Relaxed structures: Hf4PtGa3

One point defect at a time was put into Hf4PtGa3: Ga vacancy (site 3 of 3); Ga-on-Pt antisite. The perfect cell has 32 atoms. Its lattice was held, and the atoms relaxed.

Hf4PtGa3 (Pmm2), relaxed in r2SCAN:
{"group": "Pmm2", "cell": {"a": 3.832, "b": 3.834, "c": 10.166}, "sites": [["Ga", "1b", 0, 0.5, 0.7765], ["Ga", "1c", 0.5, 0, 0.4403], ["Ga", "1d", 0.5, 0.5, 0.9366], ["Hf", "1a", 0, 0, 0.9977], ["Hf", "1b", 0, 0.5, 0.5043], ["Hf", "1c", 0.5, 0, 0.7103], ["Hf", "1d", 0.5, 0.5, 0.2179], ["Pt", "1a", 0, 0, 0.2635]]}

Hf4PtGa3 (Pmm2), relaxed in PBEsol:
{"group": "Pmm2", "cell": {"a": 3.775, "b": 3.84, "c": 10.109}, "sites": [["Ga", "1b", 0, 0.5, 0.5598], ["Ga", "1c", 0.5, 0, 0.2239], ["Ga", "1d", 0.5, 0.5, 0.0636], ["Hf", "1a", 0, 0, 0.0005], ["Hf", "1b", 0, 0.5, 0.2909], ["Hf", "1c", 0.5, 0, 0.4959], ["Hf", "1d", 0.5, 0.5, 0.7832], ["Pt", "1a", 0, 0, 0.7351]]}

A neutral Ga vacancy (site 3 of 3) in Hf4PtGa3 (Pmm2), 32-atom cell, relaxed in r2SCAN:
{"group": "Fmm2", "cell": {"a": 7.663, "b": 15.335, "c": 20.333}, "sites": [["Ga", "4a", 0, 0, 0.6571], ["Ga", "8b", 0.25, 0.25, 0.2383], ["Ga", "8c", 0, 0.1249, 0.4049], ["Ga", "8c", 0, 0.1249, 0.9045], ["Ga", "8c", 0, 0.2475, 0.1575], ["Ga", "8d", 0.2455, 0, 0.2338], ["Hf", "4a", 0, 0, 0.012], ["Hf", "4a", 0, 0, 0.5162], ["Hf", "8b", 0.25, 0.25, 0.3742], ["Hf", "8c", 0, 0.1231, 0.269], ["Hf", "8c", 0, 0.1232, 0.7698], ["Hf", "8c", 0, 0.2494, 0.5171], ["Hf", "8d", 0.248, 0, 0.371], ["Hf", "16e", 0.2462, 0.1253, 0.6267], ["Pt", "16e", 0.249, 0.1241, 0.9942]]}

A neutral Ga vacancy (site 3 of 3) in Hf4PtGa3 (Pmm2), 32-atom cell, relaxed in PBEsol:
{"group": "Fmm2", "cell": {"a": 7.68, "b": 15.1, "c": 20.218}, "sites": [["Ga", "4a", 0, 0, 0.8428], ["Ga", "8b", 0.25, 0.25, 0.2621], ["Ga", "8c", 0, 0.125, 0.5955], ["Ga", "8c", 0, 0.125, 0.0951], ["Ga", "8c", 0, 0.2496, 0.8429], ["Ga", "8d", 0.2465, 0, 0.2651], ["Hf", "4a", 0, 0, 0.4868], ["Hf", "4a", 0, 0, 0.9831], ["Hf", "8b", 0.25, 0.25, 0.126], ["Hf", "8c", 0, 0.1234, 0.7294], ["Hf", "8c", 0, 0.1235, 0.2306], ["Hf", "8c", 0, 0.2489, 0.9825], ["Hf", "8d", 0.2476, 0, 0.1285], ["Hf", "16e", 0.2468, 0.1232, 0.374], ["Pt", "16e", 0.2487, 0.1243, 0.5067]]}

A neutral Ga-on-Pt antisite in Hf4PtGa3 (Pmm2), 32-atom cell, relaxed in r2SCAN:
{"group": "Fmm2", "cell": {"a": 7.663, "b": 15.335, "c": 20.333}, "sites": [["Ga", "4a", 0, 0, 0.3649], ["Ga", "8b", 0.25, 0.25, 0.2794], ["Ga", "8c", 0, 0.125, 0.612], ["Ga", "8c", 0, 0.1251, 0.1119], ["Ga", "8d", 0.2481, 0, 0.2811], ["Ga", "16e", 0.2499, 0.1248, 0.0315], ["Hf", "4a", 0, 0, 0.504], ["Hf", "4a", 0, 0, 0.9997], ["Hf", "8b", 0.25, 0.25, 0.1449], ["Hf", "8c", 0, 0.1239, 0.7481], ["Hf", "8c", 0, 0.1261, 0.2488], ["Hf", "8c", 0, 0.2495, 0.5001], ["Hf", "8d", 0.2496, 0, 0.6443], ["Hf", "16e", 0.2429, 0.1273, 0.892], ["Pt", "4a", 0, 0, 0.8673], ["Pt", "8c", 0, 0.2472, 0.3673]]}

A neutral Ga-on-Pt antisite in Hf4PtGa3 (Pmm2), 32-atom cell, relaxed in PBEsol:
{"group": "Fmm2", "cell": {"a": 7.68, "b": 15.1, "c": 20.218}, "sites": [["Ga", "4a", 0, 0, 0.6348], ["Ga", "8b", 0.25, 0.25, 0.2206], ["Ga", "8c", 0, 0.125, 0.888], ["Ga", "8c", 0, 0.1252, 0.3878], ["Ga", "8d", 0.2472, 0, 0.7188], ["Ga", "16e", 0.2498, 0.1249, 0.9683], ["Hf", "4a", 0, 0, 0.0011], ["Hf", "4a", 0, 0, 0.4966], ["Hf", "8b", 0.25, 0.25, 0.3546], ["Hf", "8c", 0, 0.1237, 0.2519], ["Hf", "8c", 0, 0.1262, 0.7516], ["Hf", "8c", 0, 0.2495, 0.5009], ["Hf", "8d", 0.2491, 0, 0.3551], ["Hf", "16e", 0.243, 0.1273, 0.1072], ["Pt", "4a", 0, 0, 0.1336], ["Pt", "8c", 0, 0.2466, 0.6337]]}
